Relaxed structures: Ta5NbN3

In Ta5NbN3, every Nb atom was replaced by Ti, V or W. Each began in the structure of Ta5NbN3, and the atoms and the lattice relaxed within its symmetry.

Ta5TiN3 (Cm), relaxed in PBE (VASP):
{"group": "Cm", "cell": {"a": 5.276, "b": 9.202, "c": 4.922, "beta": 90.76}, "sites": [["N", "2a", 0.0032, 0, 0.0033], ["N", "4b", 0.4974, 0.1671, 0.497], ["Ta", "2a", 0.1672, 0.5, 0.7467], ["Ta", "4b", 0.1702, 0.1666, 0.7571], ["Ta", "4b", 0.3303, 0.3333, 0.2456], ["Ti", "2a", 0.3337, 0, 0.2507]]}

Ta5VN3 (Cm), relaxed in PBE (VASP):
{"group": "Cm", "cell": {"a": 5.234, "b": 9.141, "c": 4.91, "beta": 91.34}, "sites": [["N", "2a", 0.0069, 0, 0.0098], ["N", "4b", 0.4959, 0.1656, 0.493], ["Ta", "2a", 0.1672, 0.5, 0.7475], ["Ta", "4b", 0.1728, 0.1647, 0.7566], ["Ta", "4b", 0.3297, 0.3333, 0.2454], ["V", "2a", 0.3289, 0, 0.2529]]}

Ta5WN3 (Cm), relaxed in PBE (VASP):
{"group": "Cm", "cell": {"a": 5.285, "b": 9.145, "c": 4.955, "beta": 90.35}, "sites": [["N", "2a", 0.4994, 0.5, 0.9949], ["N", "4b", 0.4999, 0.1656, 0.5032], ["Ta", "2a", 0.3337, 0, 0.2457], ["Ta", "4b", 0.1656, 0.1668, 0.7527], ["Ta", "4b", 0.3307, 0.3358, 0.2477], ["W", "2a", 0.1744, 0.5, 0.752]]}
